Relaxed structures: Na2MnSiSe4

One point defect at a time was put into Na2MnSiSe4: Na vacancy (site 1 of 3); Mn-on-Na antisite (site 3 of 3); Si-on-Mn antisite (site 2 of 2). The perfect cell has 32 atoms. Its lattice was held, and the atoms relaxed.

A neutral Na vacancy (site 1 of 3) in Na2MnSiSe4 (P-4), 32-atom cell, spin-polarized, relaxed in r2SCAN:
{"group": "I-4", "cell": {"a": 9.455, "c": 18.96}, "sites": [["Mn", "4e", 0, 0, 0.2556], ["Mn", "4f", 0, 0.5, 0.5079], ["Na", "2b", 0, 0, 0.5], ["Na", "2c", 0, 0.5, 0.25], ["Na", "2d", 0, 0.5, 0.75], ["Na", "8g", 0.2154, 0.7625, 0.098], ["Se", "8g", 0.0389, 0.2319, 0.6773], ["Se", "8g", 0.0459, 0.7261, 0.4428], ["Se", "8g", 0.051, 0.2278, 0.188], ["Se", "8g", 0.0552, 0.745, 0.9524], ["Si", "8g", 0.2478, 0.7503, 0.8798]]}

A neutral Na vacancy (site 1 of 3) in Na2MnSiSe4 (P-4), 32-atom cell, spin-polarized, relaxed in PBEsol:
{"group": "I-4", "cell": {"a": 9.559, "c": 17.8}, "sites": [["Mn", "4e", 0, 0, 0.2561], ["Mn", "4f", 0, 0.5, 0.5082], ["Na", "2b", 0, 0, 0.5], ["Na", "2c", 0, 0.5, 0.25], ["Na", "2d", 0, 0.5, 0.75], ["Na", "8g", 0.2221, 0.7619, 0.1062], ["Se", "8g", 0.0404, 0.2295, 0.6801], ["Se", "8g", 0.0467, 0.7233, 0.4452], ["Se", "8g", 0.0527, 0.7417, 0.9557], ["Se", "8g", 0.0544, 0.226, 0.1935], ["Si", "8g", 0.2465, 0.7505, 0.8801]]}

A neutral Mn-on-Na antisite (site 3 of 3) in Na2MnSiSe4 (P-4), 32-atom cell, spin-polarized, relaxed in r2SCAN:
{"group": "I-4", "cell": {"a": 9.455, "c": 18.96}, "sites": [["Mn", "2d", 0, 0.5, 0.75], ["Mn", "4e", 0, 0, 0.2525], ["Mn", "4f", 0, 0.5, 0.0064], ["Na", "2a", 0, 0, 0], ["Na", "2b", 0, 0, 0.5], ["Na", "2c", 0, 0.5, 0.25], ["Na", "8g", 0.2405, 0.2542, 0.8614], ["Se", "8g", 0.0427, 0.7294, 0.9396], ["Se", "8g", 0.044, 0.2281, 0.1895], ["Se", "8g", 0.0442, 0.7362, 0.4315], ["Se", "8g", 0.051, 0.2504, 0.6979], ["Si", "8g", 0.2435, 0.7508, 0.8734]]}

A neutral Mn-on-Na antisite (site 3 of 3) in Na2MnSiSe4 (P-4), 32-atom cell, spin-polarized, relaxed in PBEsol:
{"group": "I-4", "cell": {"a": 9.559, "c": 17.8}, "sites": [["Mn", "2d", 0, 0.5, 0.75], ["Mn", "4e", 0, 0, 0.2558], ["Mn", "4f", 0, 0.5, 0.0087], ["Na", "2a", 0, 0, 0], ["Na", "2b", 0, 0, 0.5], ["Na", "2c", 0, 0.5, 0.25], ["Na", "8g", 0.238, 0.2543, 0.863], ["Se", "8g", 0.0445, 0.2242, 0.1924], ["Se", "8g", 0.0446, 0.7267, 0.9449], ["Se", "8g", 0.0463, 0.7342, 0.4333], ["Se", "8g", 0.0532, 0.2511, 0.7023], ["Si", "8g", 0.2417, 0.7508, 0.8733]]}

A neutral Si-on-Mn antisite (site 2 of 2) in Na2MnSiSe4 (P-4), 32-atom cell, spin-polarized, relaxed in r2SCAN:
{"group": "I-4", "cell": {"a": 9.455, "c": 18.96}, "sites": [["Mn", "2a", 0, 0, 0], ["Mn", "2b", 0, 0, 0.5], ["Mn", "2c", 0, 0.5, 0.25], ["Na", "4e", 0, 0, 0.2302], ["Na", "4f", 0, 0.5, 0.5126], ["Na", "8g", 0.2349, 0.7602, 0.3858], ["Se", "8g", 0.0365, 0.7243, 0.1831], ["Se", "8g", 0.0407, 0.2273, 0.9327], ["Se", "8g", 0.0528, 0.7479, 0.6877], ["Se", "8g", 0.0555, 0.239, 0.4494], ["Si", "2d", 0, 0.5, 0.75], ["Si", "8g", 0.2439, 0.7464, 0.1235]]}

A neutral Si-on-Mn antisite (site 2 of 2) in Na2MnSiSe4 (P-4), 32-atom cell, spin-polarized, relaxed in PBEsol:
{"group": "I-4", "cell": {"a": 9.559, "c": 17.8}, "sites": [["Mn", "2a", 0, 0, 0], ["Mn", "2b", 0, 0, 0.5], ["Mn", "2c", 0, 0.5, 0.25], ["Na", "4e", 0, 0, 0.2164], ["Na", "4f", 0, 0.5, 0.5147], ["Na", "8g", 0.2262, 0.766, 0.3815], ["Se", "8g", 0.0357, 0.7206, 0.1852], ["Se", "8g", 0.0366, 0.2236, 0.9316], ["Se", "8g", 0.0579, 0.7484, 0.6941], ["Se", "8g", 0.0616, 0.2363, 0.4556], ["Si", "2d", 0, 0.5, 0.75], ["Si", "8g", 0.2429, 0.7479, 0.124]]}
